Relaxed structures: NbB2

A uniaxial stress strained NbB2 along [11-20]. Positive strain is tensile. The atoms and the rest of the lattice relaxed, so that the only stress is the imposed one.

NbB2 (P6/mmm), -2% uniaxial strain along [11-20], relaxed in PBEsol (our DFT code):
{"group": "Cmmm", "cell": {"a": 3.034, "b": 5.371, "c": 3.314}, "sites": [["B", "4j", 0, 0.3334, 0.5], ["Nb", "2a", 0, 0, 0]]}

NbB2 (P6/mmm), -2% uniaxial strain along [11-20], relaxed in r2SCAN (our DFT code):
{"group": "Cmmm", "cell": {"a": 3.041, "b": 5.381, "c": 3.35}, "sites": [["B", "4j", 0, 0.3333, 0.5], ["Nb", "2a", 0, 0, 0]]}

NbB2 (P6/mmm), -1% uniaxial strain along [11-20], relaxed in PBEsol (our DFT code):
{"group": "Cmmm", "cell": {"a": 3.065, "b": 5.367, "c": 3.301}, "sites": [["B", "4j", 0, 0.3334, 0.5], ["Nb", "2a", 0, 0, 0]]}

NbB2 (P6/mmm), -1% uniaxial strain along [11-20], relaxed in r2SCAN (our DFT code):
{"group": "Cmmm", "cell": {"a": 3.072, "b": 5.378, "c": 3.336}, "sites": [["B", "4j", 0, 0.3333, 0.5], ["Nb", "2a", 0, 0, 0]]}

NbB2 (P6/mmm), +1% uniaxial strain along [11-20], relaxed in PBEsol (our DFT code):
{"group": "Cmmm", "cell": {"a": 3.127, "b": 5.358, "c": 3.276}, "sites": [["B", "4j", 0, 0.3334, 0.5], ["Nb", "2a", 0, 0, 0]]}

NbB2 (P6/mmm), +1% uniaxial strain along [11-20], relaxed in r2SCAN (our DFT code):
{"group": "Cmmm", "cell": {"a": 3.134, "b": 5.371, "c": 3.309}, "sites": [["B", "4j", 0, 0.3334, 0.5], ["Nb", "2a", 0, 0, 0]]}

NbB2 (P6/mmm), +2% uniaxial strain along [11-20], relaxed in PBEsol (our DFT code):
{"group": "Cmmm", "cell": {"a": 3.158, "b": 5.354, "c": 3.264}, "sites": [["B", "4j", 0, 0.3335, 0.5], ["Nb", "2a", 0, 0, 0]]}

NbB2 (P6/mmm), +2% uniaxial strain along [11-20], relaxed in PBE (VASP):
{"group": "Cmmm", "cell": {"a": 3.18, "b": 5.392, "c": 3.315}, "sites": [["B", "4j", 0, 0.3335, 0.5], ["Nb", "2a", 0, 0, 0]]}

NbB2 (P6/mmm), +2% uniaxial strain along [11-20], relaxed in r2SCAN (our DFT code):
{"group": "Cmmm", "cell": {"a": 3.165, "b": 5.366, "c": 3.297}, "sites": [["B", "4j", 0, 0.3336, 0.5], ["Nb", "2a", 0, 0, 0]]}

NbB2 (P6/mmm), +2% uniaxial strain along [11-20], other dimensions held, relaxed in PBEsol (our DFT code):
{"group": "Cmmm", "cell": {"a": 3.158, "b": 5.363, "c": 3.287}, "sites": [["B", "4j", 0, 0.3334, 0.5], ["Nb", "2a", 0, 0, 0]]}

NbB2 (P6/mmm), +2% uniaxial strain along [11-20], other dimensions held, relaxed in r2SCAN (our DFT code):
{"group": "Cmmm", "cell": {"a": 3.165, "b": 5.374, "c": 3.322}, "sites": [["B", "4j", 0, 0.3335, 0.5], ["Nb", "2a", 0, 0, 0]]}
